Relaxed structures: La2NiZnS6

Hydrostatic pressure was applied to La2NiZnS6. The atoms and the lattice relaxed at each pressure.

La2NiZnS6 (R-3), at 1 GPa, relaxed in PBE (VASP):
{"group": "R-3", "cell": {"a": 6.896, "c": 14.39}, "sites": [["La", "6c", 0, 0, 0.248], ["Ni", "3a", 0, 0, 0], ["S", "18f", 0.0179, 0.5938, 0.7504], ["Zn", "3b", 0, 0, 0.5]]}

La2NiZnS6 (R-3), at 2 GPa, relaxed in PBE (VASP):
{"group": "R-3", "cell": {"a": 6.876, "c": 14.303}, "sites": [["La", "6c", 0, 0, 0.2485], ["Ni", "3a", 0, 0, 0], ["S", "18f", 0.0174, 0.5933, 0.7503], ["Zn", "3b", 0, 0, 0.5]]}

La2NiZnS6 (R-3), at 4 GPa, relaxed in PBE (VASP):
{"group": "R-3", "cell": {"a": 6.838, "c": 14.146}, "sites": [["La", "6c", 0, 0, 0.2492], ["Ni", "3a", 0, 0, 0], ["S", "18f", 0.0167, 0.5926, 0.7503], ["Zn", "3b", 0, 0, 0.5]]}
